Relaxed structures: CdZnSSe

In CdZnSSe, every Zn atom was replaced by Be or Mg. Each began in the structure of CdZnSSe, and the atoms and the lattice relaxed within its symmetry.

CdZnSSe (Cm), relaxed in r2SCAN:
{"group": "Cm", "cell": {"a": 15.047, "b": 4.033, "c": 7.097, "beta": 117.26}, "sites": [["Cd", "2a", 0.011, 0.5, 0.1649], ["Cd", "2a", 0.2457, 0.5, 0.0834], ["S", "2a", 0.2005, 0.5, 0.3868], ["S", "2a", 0.4339, 0, 0.7578], ["Se", "2a", 0.1749, 0, 0.823], ["Se", "2a", 0.44, 0.5, 0.2861], ["Zn", "2a", 0.2553, 0, 0.5854], ["Zn", "2a", 0.4904, 0.5, 0.6644]]}

CdZnSSe (Cm), relaxed in PBEsol:
{"group": "Cm", "cell": {"a": 14.945, "b": 4.003, "c": 7.041, "beta": 117.33}, "sites": [["Cd", "2a", 0.0111, 0.5, 0.1652], ["Cd", "2a", 0.2455, 0.5, 0.0832], ["S", "2a", 0.2005, 0.5, 0.3861], ["S", "2a", 0.4341, 0, 0.7585], ["Se", "2a", 0.1749, 0, 0.8225], ["Se", "2a", 0.4399, 0.5, 0.2859], ["Zn", "2a", 0.2554, 0, 0.5849], ["Zn", "2a", 0.4903, 0.5, 0.6653]]}

CdBeSSe (Cm), relaxed in r2SCAN:
{"group": "Cm", "cell": {"a": 14.265, "b": 3.79, "c": 6.884, "beta": 116.14}, "sites": [["Be", "2a", 0.2577, 0, 0.5892], ["Be", "2a", 0.4892, 0.5, 0.6573], ["Cd", "2a", 0.0141, 0.5, 0.1564], ["Cd", "2a", 0.2428, 0.5, 0.0843], ["S", "2a", 0.2085, 0.5, 0.4155], ["S", "2a", 0.431, 0, 0.7422], ["Se", "2a", 0.1669, 0, 0.8007], ["Se", "2a", 0.4415, 0.5, 0.3062]]}

CdBeSSe (Cm), relaxed in PBEsol:
{"group": "Cm", "cell": {"a": 14.151, "b": 3.759, "c": 6.824, "beta": 116.2}, "sites": [["Be", "2a", 0.2581, 0, 0.5895], ["Be", "2a", 0.4888, 0.5, 0.6587], ["Cd", "2a", 0.0147, 0.5, 0.1573], ["Cd", "2a", 0.242, 0.5, 0.0832], ["S", "2a", 0.209, 0.5, 0.416], ["S", "2a", 0.4314, 0, 0.7429], ["Se", "2a", 0.1665, 0, 0.7983], ["Se", "2a", 0.4411, 0.5, 0.306]]}

CdMgSSe (Cm), relaxed in r2SCAN:
{"group": "Cm", "cell": {"a": 15.394, "b": 4.18, "c": 7.241, "beta": 118.03}, "sites": [["Cd", "2a", 0.0075, 0.5, 0.8512], ["Cd", "2a", 0.2482, 0.5, 0.4117], ["Mg", "2a", 0.2517, 0, 0.9246], ["Mg", "2a", 0.4916, 0.5, 0.3118], ["S", "2a", 0.196, 0.5, 0.0209], ["S", "2a", 0.4347, 0, 0.1056], ["Se", "2a", 0.1804, 0, 0.5226], ["Se", "2a", 0.4417, 0.5, 0.6033]]}

CdMgSSe (Cm), relaxed in PBEsol:
{"group": "Cm", "cell": {"a": 15.268, "b": 4.167, "c": 7.193, "beta": 117.87}, "sites": [["Cd", "2a", 0.0074, 0.5, 0.8507], ["Cd", "2a", 0.2488, 0.5, 0.4129], ["Mg", "2a", 0.2509, 0, 0.9247], ["Mg", "2a", 0.4914, 0.5, 0.3097], ["S", "2a", 0.1955, 0.5, 0.0228], ["S", "2a", 0.4345, 0, 0.1038], ["Se", "2a", 0.1809, 0, 0.522], ["Se", "2a", 0.4423, 0.5, 0.605]]}
